Computed properties of Na4Ag4Se2TeS (I4mm)

Na4Ag4Se2TeS was derived from Na2Cu2SeTe (P4mm; itself made from NaCuSe by substitution) by replacing Cu by Ag, then replacing 50% of the Te by S in an ordered pattern.

Method
We optimised the atoms and lattice with plane-wave LDA in VASP, keeping the symmetry. We then ran r2SCAN (VASP) and PBE (GPAW) on the result. For comparison we relaxed it with the machine-learned potential PET-OMAD-S.

Computing times, on virtual CPUs of a shared server
Method | k-points | One run
LDA (VASP) | 5×5×5 | 4.8 min on 1 CPU
r2SCAN (VASP) | 5×5×5 | 5 min on 4 CPUs
PET-OMAD-S | n/a | under 1 s on 1 CPU
One run is the wall time to compute the 12-atom cell from scratch, at fixed geometry with those k-points, plus any analysis of its bands, orbitals and charges, which differs between methods.

Spin-orbit coupling is left out of the properties listed below, though the crystal holds Te. The formation energy's elemental references include the S8 molecule.

Properties
Property | Method and value
Band gap (eV) | LDA gives 0.09, r2SCAN gives 0.77, PBE gives 0.27
Formation energy (eV/atom) | LDA gives −0.585, PET-OMAD-S gives −0.559
Volume per atom (Å³) | LDA gives 20.63, PET-OMAD-S gives 21.66
Bulk modulus (GPa) | LDA gives 45, PET-OMAD-S gives 37
Shear modulus (GPa) | LDA gives 18, PET-OMAD-S gives 16

The LDA gap is so narrow that the bands may be crossed or inverted.

Stability
At 0 K, LDA finds no imaginary vibration at the zone centre. Its LDA energy of mixing from Na2Ag2SeTe and Na2Ag2SeS in the P4mm structure is +7 meV/atom.

Structure
Tetragonal, I4mm (No. 107), with a = 5.906 Å, c = 14.195 Å
Na 2a (0, 0, 0.0894), 2a (0, 0, 0.5738), 4b (0, 1/2, 0.4207)
Ag 8c (0.246, 0.246, 0.2497)
Se 4b (0, 1/2, 0.1251)
S 2a (0, 0, 0.3672)
Te 2a (0, 0, 0.8794)